Hexagonal BeSiAs2 from first principles

BeSiAs2 was modelled from BeSiN2 (P-6m2; itself made from BN by substitution) by replacing N by As.

Method
We optimised the atoms and lattice with plane-wave rev-vdW-DF2 in VASP, keeping the symmetry.

Computing times, on virtual CPUs of a shared server
Method | k-points | One run
rev-vdW-DF2 (VASP) | 13×13×7 | 53 s on 1 CPU
r2SCAN (VASP) | 13×13×7 | 2.4 min on 1 CPU
One run is the wall time to compute the 4-atom cell from scratch, at fixed geometry with those k-points, plus any analysis of its bands, orbitals and charges, which differs between methods.

The cell's proportions changed by 50% as it relaxed. A machine-learned potential finds that this structure, once disturbed, distorts and gains at least 356 meV per atom. Relaxed with rev-vdW-DF2 (Quantum ESPRESSO) in place of rev-vdW-DF2 (VASP), this cell has proportions that differ by 3%, so its geometry is uncertain. The density of states is a broadened average over interpolated bands, and can be 20% or more from the value at the Fermi level itself. The Fermi velocity is from interpolated bands, which at times puts it 10 to 20% too low.

Properties
Formation energy (eV/atom): rev-vdW-DF2 gives 0.450
Volume per atom (Å³): rev-vdW-DF2 gives 17.96
Density of states at E_F (states/eV per atom): rev-vdW-DF2 gives 0.50
Mean Fermi velocity (10⁵ m/s): rev-vdW-DF2 gives 6.8

It has no band gap in rev-vdW-DF2, and the states at the Fermi level are mainly As p.

Stability
In rev-vdW-DF2 it is unstable against its elements.

Structure
Hexagonal, P-6m2 (No. 187), with a = 4.136 Å, c = 4.850 Å
Be 1a (0, 0, 0)
As 1e (2/3, 1/3, 0), 1d (1/3, 2/3, 1/2)
Si 1b (0, 0, 1/2)